Relaxed structures: Si6CGe5

One point defect at a time was put into Si6CGe5: Si vacancy (next to 1 C); Ge interstitial; O interstitial. The perfect cell has 24 atoms. Its lattice was held, and the atoms relaxed.

A neutral Si vacancy (next to 1 C) in Si6CGe5 (C222), 24-atom cell, relaxed in r2SCAN:
23
Lattice="5.3447 0 -5.3477 -5.3447 0 -5.3477 -2.6724 7.983 0" pbc="T T T"
C -2.361 7.732 -10.424
Si -1.4 3.944 -9.372
Ge -0.046 2.513 -8.084
Ge -2.695 5.387 -7.991
Ge -5.334 7.981 -8.028
Si 1.253 4.039 -6.856
Si -4.105 3.865 -6.788
Si -1.165 1.161 -6.508
Si -1.466 6.929 -6.519
Ge 2.564 2.605 -5.497
C 0.001 0.011 -5.358
Ge -2.673 2.61 -5.369
Ge 0.028 5.425 -5.359
Ge -5.288 5.334 -5.318
Si -4.166 1.136 -4.211
Si 1.125 1.153 -4.206
Si 1.583 6.841 -4.189
Si -3.833 6.927 -4.158
Si -1.35 4.037 -3.968
Ge -0.255 2.401 -2.658
Ge -2.666 5.504 -2.66
Ge -2.555 0.306 -2.595
Si -1.448 6.81 -1.093

A neutral Si vacancy (next to 1 C) in Si6CGe5 (C222), 24-atom cell, relaxed in PBEsol:
23
Lattice="5.3369 0 -5.3405 -5.3369 0 -5.3405 -2.6685 7.9627 0" pbc="T T T"
C -2.348 7.719 -10.407
Si -1.426 3.918 -9.398
Ge -0.055 2.518 -8.085
Ge -2.693 5.372 -7.981
Si -4.119 3.831 -6.798
Si 1.251 4.03 -6.848
Si -1.158 1.154 -6.492
Si -1.471 6.916 -6.503
Ge 2.608 2.532 -5.581
C -0.002 0.018 -5.352
Ge -2.657 2.63 -5.352
Ge -5.276 5.324 -5.313
Ge 0.029 5.407 -5.341
Si -4.137 1.124 -4.19
Si 1.109 1.186 -4.217
Si 1.58 6.842 -4.19
Si -3.831 6.932 -4.16
Si -1.321 4.017 -3.924
Ge 2.673 0.019 -2.684
Ge -2.667 5.503 -2.663
Ge -0.317 2.312 -2.586
Ge -2.518 0.341 -2.539
Si -1.447 6.803 -1.095

A neutral Ge interstitial in Si6CGe5 (C222), 24-atom cell, relaxed in r2SCAN:
25
Lattice="5.3447 0 -5.3477 -5.3447 0 -5.3477 -2.6724 7.983 0" pbc="T T T"
Ge -2.217 3.058 -8.654
Si -0.478 4.868 -8.62
Ge 0.091 2.418 -8.032
Ge -2.726 5.561 -8.006
Si 1.258 4.135 -6.88
Si -3.985 3.913 -6.829
Si -1.137 1.118 -6.476
Si -1.529 6.881 -6.458
Ge 2.591 2.558 -5.576
Ge -5.299 5.417 -5.48
C -0.007 0.007 -5.36
Ge -2.646 2.616 -5.355
Ge -0.025 5.383 -5.328
Si -4.15 1.104 -4.278
Si 1.142 1.131 -4.334
Si -3.81 6.856 -4.323
Si 1.507 6.872 -4.26
Si -1.335 3.984 -3.904
Ge 2.679 0.075 -2.725
Ge 0.002 2.467 -2.73
Ge -2.654 5.527 -2.74
Ge -5.343 7.887 -2.726
Si -1.167 1.103 -1.216
Si -1.499 6.869 -1.199
C -2.668 7.982 -0.059

A neutral Ge interstitial in Si6CGe5 (C222), 24-atom cell, relaxed in PBEsol:
25
Lattice="5.3369 0 -5.3405 -5.3369 0 -5.3405 -2.6685 7.9627 0" pbc="T T T"
Ge -2.229 3.016 -8.577
Si -0.46 4.91 -8.535
Ge 0.13 2.431 -8.036
Ge -2.765 5.539 -8.007
Si -4.023 3.904 -6.796
Si 1.306 4.12 -6.84
Si -1.112 1.134 -6.475
Si -1.549 6.849 -6.452
Ge 2.642 2.563 -5.559
Ge -5.347 5.384 -5.458
C -0.008 0.009 -5.367
Ge -2.636 2.614 -5.353
Ge -0.035 5.36 -5.323
Si 1.151 1.13 -4.364
Si -3.815 6.835 -4.358
Si -4.135 1.082 -4.291
Si 1.496 6.872 -4.277
Si -1.337 3.97 -3.88
Ge 2.686 0.103 -2.73
Ge 0.009 2.431 -2.738
Ge -2.655 5.544 -2.75
Ge -5.347 7.828 -2.729
Si -1.161 1.065 -1.224
Si -1.498 6.879 -1.201
C 0.004 -0.001 -0.065

A neutral O interstitial in Si6CGe5 (C222), 24-atom cell, relaxed in r2SCAN:
25
Lattice="5.3447 0 -5.3477 -5.3447 0 -5.3477 -2.6724 7.983 0" pbc="T T T"
Si -1.323 3.897 -9.317
Ge -0.01 2.397 -8.069
Ge -2.586 5.483 -8.12
O -0.277 7.422 -6.854
Si 1.268 3.885 -6.782
Si -3.894 4.014 -6.845
Si -1.173 1.036 -6.537
Si -1.587 6.641 -6.329
Ge -2.661 2.549 -5.398
Ge 2.69 2.533 -5.425
Ge -5.34 5.272 -5.414
C -2.693 7.879 -5.374
Ge -0.087 5.133 -5.251
Si -4.242 1.076 -4.332
Si 1.195 1.054 -4.272
Si -3.827 6.742 -4.279
Si 1.465 6.728 -4.289
Si -1.387 3.812 -3.812
Ge -2.407 0.277 -3.008
Ge 0.171 2.489 -2.698
Ge -2.752 5.366 -2.678
Ge -0.009 7.87 -2.725
Si -1.034 1.183 -1.216
Si -1.531 6.727 -1.205
C -2.712 7.886 -0.096

A neutral O interstitial in Si6CGe5 (C222), 24-atom cell, relaxed in PBEsol:
25
Lattice="5.3369 0 -5.3405 -5.3369 0 -5.3405 -2.6685 7.9627 0" pbc="T T T"
Si -1.315 3.887 -9.307
Ge -0.019 2.377 -8.059
Ge -2.551 5.502 -8.123
Si 1.252 3.875 -6.778
Si -3.859 4.018 -6.847
O -0.205 7.403 -6.822
Si -1.171 1.027 -6.517
Si -1.557 6.638 -6.316
Ge -2.664 2.536 -5.38
Ge 2.678 2.536 -5.419
Ge -5.329 5.254 -5.422
C -2.675 7.869 -5.376
Ge -0.102 5.096 -5.225
Si 1.187 1.05 -4.274
Si -4.267 1.057 -4.34
Si -3.817 6.736 -4.298
Si 1.453 6.706 -4.294
Si -1.406 3.784 -3.77
Ge -2.406 0.305 -3.032
Ge 0.183 2.469 -2.678
Ge -2.768 5.368 -2.675
Ge -0.015 7.848 -2.717
Si -1.045 1.167 -1.199
Si -1.544 6.713 -1.196
C -2.728 7.853 -0.097
